Relaxed structures: MgZrPdZn

In MgZrPdZn, every Zn atom was replaced by Ag, Cd, In or Hg. Each began in the structure of MgZrPdZn, and the atoms and the lattice relaxed within its symmetry.

MgZrPdZn (F-43m), relaxed in PBEsol (VASP):
{"group": "F-43m", "cell": {"a": 6.473}, "sites": [["Mg", "4a", 0, 0, 0], ["Pd", "4c", 0.25, 0.25, 0.25], ["Zn", "4d", 0.25, 0.25, 0.75], ["Zr", "4b", 0, 0, 0.5]]}

MgZrPdZn (F-43m), relaxed in WC (GPAW):
{"group": "F-43m", "cell": {"a": 6.478}, "sites": [["Mg", "4a", 0, 0, 0], ["Pd", "4c", 0.25, 0.25, 0.25], ["Zn", "4d", 0.25, 0.25, 0.75], ["Zr", "4b", 0, 0, 0.5]]}

MgZrPdZn (F-43m), relaxed in MS-B86bl (VASP):
{"group": "F-43m", "cell": {"a": 6.534}, "sites": [["Mg", "4a", 0, 0, 0], ["Pd", "4c", 0.25, 0.25, 0.25], ["Zn", "4d", 0.25, 0.25, 0.75], ["Zr", "4b", 0, 0, 0.5]]}

MgZrPdZn (F-43m), relaxed in HSE06 (VASP):
{"group": "F-43m", "cell": {"a": 6.526}, "sites": [["Mg", "4a", 0, 0, 0], ["Pd", "4c", 0.25, 0.25, 0.25], ["Zn", "4d", 0.25, 0.25, 0.75], ["Zr", "4b", 0, 0, 0.5]]}

MgZrPdZn (F-43m), relaxed in M06-SX (VASP):
{"group": "F-43m", "cell": {"a": 6.533}, "sites": [["Mg", "4a", 0, 0, 0], ["Pd", "4c", 0.25, 0.25, 0.25], ["Zn", "4d", 0.25, 0.25, 0.75], ["Zr", "4b", 0, 0, 0.5]]}

MgZrPdZn (F-43m), relaxed in vdW-DF-cx (SIESTA):
{"group": "F-43m", "cell": {"a": 6.485}, "sites": [["Mg", "4a", 0, 0, 0], ["Pd", "4c", 0.25, 0.25, 0.25], ["Zn", "4d", 0.25, 0.25, 0.75], ["Zr", "4b", 0, 0, 0.5]]}

MgZrPdAg (F-43m), relaxed in PBEsol (VASP):
{"group": "F-43m", "cell": {"a": 6.57}, "sites": [["Ag", "4d", 0.25, 0.25, 0.75], ["Mg", "4a", 0, 0, 0], ["Pd", "4c", 0.25, 0.25, 0.25], ["Zr", "4b", 0, 0, 0.5]]}

MgZrPdAg (F-43m), relaxed in WC (GPAW):
{"group": "F-43m", "cell": {"a": 6.576}, "sites": [["Ag", "4d", 0.25, 0.25, 0.75], ["Mg", "4a", 0, 0, 0], ["Pd", "4c", 0.25, 0.25, 0.25], ["Zr", "4b", 0, 0, 0.5]]}

MgZrPdAg (F-43m), relaxed in MS-B86bl (VASP):
{"group": "F-43m", "cell": {"a": 6.625}, "sites": [["Ag", "4d", 0.25, 0.25, 0.75], ["Mg", "4a", 0, 0, 0], ["Pd", "4c", 0.25, 0.25, 0.25], ["Zr", "4b", 0, 0, 0.5]]}

MgZrPdAg (F-43m), relaxed in vdW-DF-cx (SIESTA):
{"group": "F-43m", "cell": {"a": 6.594}, "sites": [["Ag", "4d", 0.25, 0.25, 0.75], ["Mg", "4a", 0, 0, 0], ["Pd", "4c", 0.25, 0.25, 0.25], ["Zr", "4b", 0, 0, 0.5]]}

MgZrPdCd (F-43m), relaxed in WC (GPAW):
{"group": "F-43m", "cell": {"a": 6.655}, "sites": [["Cd", "4d", 0.25, 0.25, 0.75], ["Mg", "4a", 0, 0, 0], ["Pd", "4c", 0.25, 0.25, 0.25], ["Zr", "4b", 0, 0, 0.5]]}

MgZrPdCd (F-43m), relaxed in r2SCAN (VASP):
{"group": "F-43m", "cell": {"a": 6.703}, "sites": [["Cd", "4d", 0.25, 0.25, 0.75], ["Mg", "4a", 0, 0, 0], ["Pd", "4c", 0.25, 0.25, 0.25], ["Zr", "4b", 0, 0, 0.5]]}

MgZrPdCd (F-43m), relaxed in MS-B86bl (VASP):
{"group": "F-43m", "cell": {"a": 6.713}, "sites": [["Cd", "4d", 0.25, 0.25, 0.75], ["Mg", "4a", 0, 0, 0], ["Pd", "4c", 0.25, 0.25, 0.25], ["Zr", "4b", 0, 0, 0.5]]}

MgZrPdCd (F-43m), relaxed in vdW-DF-cx (SIESTA):
{"group": "F-43m", "cell": {"a": 6.678}, "sites": [["Cd", "4d", 0.25, 0.25, 0.75], ["Mg", "4a", 0, 0, 0], ["Pd", "4c", 0.25, 0.25, 0.25], ["Zr", "4b", 0, 0, 0.5]]}

MgZrPdIn (F-43m), relaxed in WC (GPAW):
{"group": "F-43m", "cell": {"a": 6.712}, "sites": [["In", "4d", 0.25, 0.25, 0.75], ["Mg", "4a", 0, 0, 0], ["Pd", "4c", 0.25, 0.25, 0.25], ["Zr", "4b", 0, 0, 0.5]]}

MgZrPdIn (F-43m), relaxed in MS-B86bl (VASP):
{"group": "F-43m", "cell": {"a": 6.769}, "sites": [["In", "4d", 0.25, 0.25, 0.75], ["Mg", "4a", 0, 0, 0], ["Pd", "4c", 0.25, 0.25, 0.25], ["Zr", "4b", 0, 0, 0.5]]}

MgZrPdIn (F-43m), relaxed in vdW-DF-cx (SIESTA):
{"group": "F-43m", "cell": {"a": 6.743}, "sites": [["In", "4d", 0.25, 0.25, 0.75], ["Mg", "4a", 0, 0, 0], ["Pd", "4c", 0.25, 0.25, 0.25], ["Zr", "4b", 0, 0, 0.5]]}

MgZrPdHg (F-43m), relaxed in WC (GPAW):
{"group": "F-43m", "cell": {"a": 6.676}, "sites": [["Hg", "4d", 0.25, 0.25, 0.75], ["Mg", "4a", 0, 0, 0], ["Pd", "4c", 0.25, 0.25, 0.25], ["Zr", "4b", 0, 0, 0.5]]}

MgZrPdHg (F-43m), relaxed in r2SCAN (VASP):
{"group": "F-43m", "cell": {"a": 6.711}, "sites": [["Hg", "4d", 0.25, 0.25, 0.75], ["Mg", "4a", 0, 0, 0], ["Pd", "4c", 0.25, 0.25, 0.25], ["Zr", "4b", 0, 0, 0.5]]}

MgZrPdHg (F-43m), relaxed in MS-B86bl (VASP):
{"group": "F-43m", "cell": {"a": 6.714}, "sites": [["Hg", "4d", 0.25, 0.25, 0.75], ["Mg", "4a", 0, 0, 0], ["Pd", "4c", 0.25, 0.25, 0.25], ["Zr", "4b", 0, 0, 0.5]]}

MgZrPdHg (F-43m), relaxed in HSE06 (VASP):
{"group": "F-43m", "cell": {"a": 6.713}, "sites": [["Hg", "4d", 0.25, 0.25, 0.75], ["Mg", "4a", 0, 0, 0], ["Pd", "4c", 0.25, 0.25, 0.25], ["Zr", "4b", 0, 0, 0.5]]}

MgZrPdHg (F-43m), relaxed in M06-SX (VASP):
{"group": "F-43m", "cell": {"a": 6.737}, "sites": [["Hg", "4d", 0.25, 0.25, 0.75], ["Mg", "4a", 0, 0, 0], ["Pd", "4c", 0.25, 0.25, 0.25], ["Zr", "4b", 0, 0, 0.5]]}

MgZrPdHg (F-43m), relaxed in vdW-DF-cx (SIESTA):
{"group": "F-43m", "cell": {"a": 6.653}, "sites": [["Hg", "4d", 0.25, 0.25, 0.75], ["Mg", "4a", 0, 0, 0], ["Pd", "4c", 0.25, 0.25, 0.25], ["Zr", "4b", 0, 0, 0.5]]}

MgZrPdAg (F-43m), held on the lattice of MgZrPdZn, relaxed in PBEsol (VASP):
{"group": "F-43m", "cell": {"a": 6.473}, "sites": [["Ag", "4d", 0.25, 0.25, 0.75], ["Mg", "4a", 0, 0, 0], ["Pd", "4c", 0.25, 0.25, 0.25], ["Zr", "4b", 0, 0, 0.5]]}

MgZrPdAg (F-43m), held on the lattice of MgZrPdZn, relaxed in WC (GPAW):
{"group": "F-43m", "cell": {"a": 6.478}, "sites": [["Ag", "4d", 0.25, 0.25, 0.75], ["Mg", "4a", 0, 0, 0], ["Pd", "4c", 0.25, 0.25, 0.25], ["Zr", "4b", 0, 0, 0.5]]}

MgZrPdAg (F-43m), held on the lattice of MgZrPdZn, relaxed in r2SCAN (VASP):
{"group": "F-43m", "cell": {"a": 6.515}, "sites": [["Ag", "4d", 0.25, 0.25, 0.75], ["Mg", "4a", 0, 0, 0], ["Pd", "4c", 0.25, 0.25, 0.25], ["Zr", "4b", 0, 0, 0.5]]}

MgZrPdAg (F-43m), held on the lattice of MgZrPdZn, relaxed in MS-B86bl (VASP):
{"group": "F-43m", "cell": {"a": 6.534}, "sites": [["Ag", "4d", 0.25, 0.25, 0.75], ["Mg", "4a", 0, 0, 0], ["Pd", "4c", 0.25, 0.25, 0.25], ["Zr", "4b", 0, 0, 0.5]]}

MgZrPdAg (F-43m), held on the lattice of MgZrPdZn, relaxed in vdW-DF-cx (SIESTA):
{"group": "F-43m", "cell": {"a": 6.485}, "sites": [["Ag", "4d", 0.25, 0.25, 0.75], ["Mg", "4a", 0, 0, 0], ["Pd", "4c", 0.25, 0.25, 0.25], ["Zr", "4b", 0, 0, 0.5]]}
